Relaxed structures: VMo3P4

In VMo3P4, every Mo atom was replaced by Nb, Ta or Re. Each began in the structure of VMo3P4, and the atoms and the lattice relaxed within its symmetry.

VTa3P4 (Pmm2), held on the lattice of VMo3P4, relaxed in PBE (Quantum ESPRESSO):
{"group": "Pmm2", "cell": {"a": 3.214, "b": 6.371, "c": 5.572}, "sites": [["P", "2g", 0, 0.2385, 0.3418], ["P", "2h", 0.5, 0.2452, 0.825], ["Ta", "1a", 0, 0, 0.9997], ["Ta", "1b", 0, 0.5, 0.0022], ["Ta", "1d", 0.5, 0.5, 0.4972], ["V", "1c", 0.5, 0, 0.5006]]}
